Cd5SSe4 (I4/mmm)

This crystal was built from Pb5SSe4 (I4/mmm) by replacing Pb by Cd.

r2SCAN: meta-GGA DFT (our DFT code), gave the structure
HSE06: hybrid DFT (our DFT code), at the r2SCAN geometry
PBEsol: plane-wave DFT (VASP), relaxed for itself
MACE-MPA-0: machine-learned potential, relaxed for itself

Computing times, on virtual CPUs of a shared AMD EPYC server
Method | k-points | One run
r2SCAN (our DFT code) | 8×8×8 | 1.8 min on 1 CPU
r2SCAN (VASP) | 8×8×8 | not given
PBEsol (VASP) | 8×8×8 | not given
SCAN (VASP) | 8×8×8 | not given
HSE06 (our DFT code) | 4×4×4 | 52 s on 4 CPUs
HSEsol (our DFT code) | 4×4×4 | 51 s on 4 CPUs
MACE-MPA-0 | n/a | under 1 s on 1 CPU
One run is the wall time to compute the 10-atom cell from scratch, at fixed geometry with those k-points, plus any analysis of its bands, orbitals and charges, which differs between methods.

The formation energy's elemental references include the S8 molecule. The density of states is a broadened average over interpolated bands, and can be 20% or more from the value at the Fermi level itself.

Property | Method and value
Band gap (eV) | r2SCAN gives 0.09, HSE06 gives 0.42, PBEsol gives 0.00
Formation energy (eV/atom) | r2SCAN gives −0.671, PBEsol gives −0.474, MACE-MPA-0 gives −0.490
Volume per atom (Å³) | r2SCAN gives 22.46, PBEsol gives 21.91, MACE-MPA-0 gives 23.15
Bulk modulus (GPa) | MACE-MPA-0 gives 58
Density of states at E_F (states/eV per atom) | PBEsol gives 0.28

At 0 K, MACE-MPA-0 finds it unstable, with imaginary vibration in a supercell of 40 atoms (down to 57i cm⁻¹).

{"space_group": "I4/mmm (No. 139)", "abc_angstrom": [3.992, 3.992, 28.184], "angles": [90, 90, 90], "sites": [["S", "2b", 0, 0, 0.5], ["Se", "4e", 0, 0, 0.0985], ["Se", "4e", 0, 0, 0.3011], ["Cd", "2a", 0, 0, 0], ["Cd", "4e", 0, 0, 0.2002], ["Cd", "4e", 0, 0, 0.4037]]}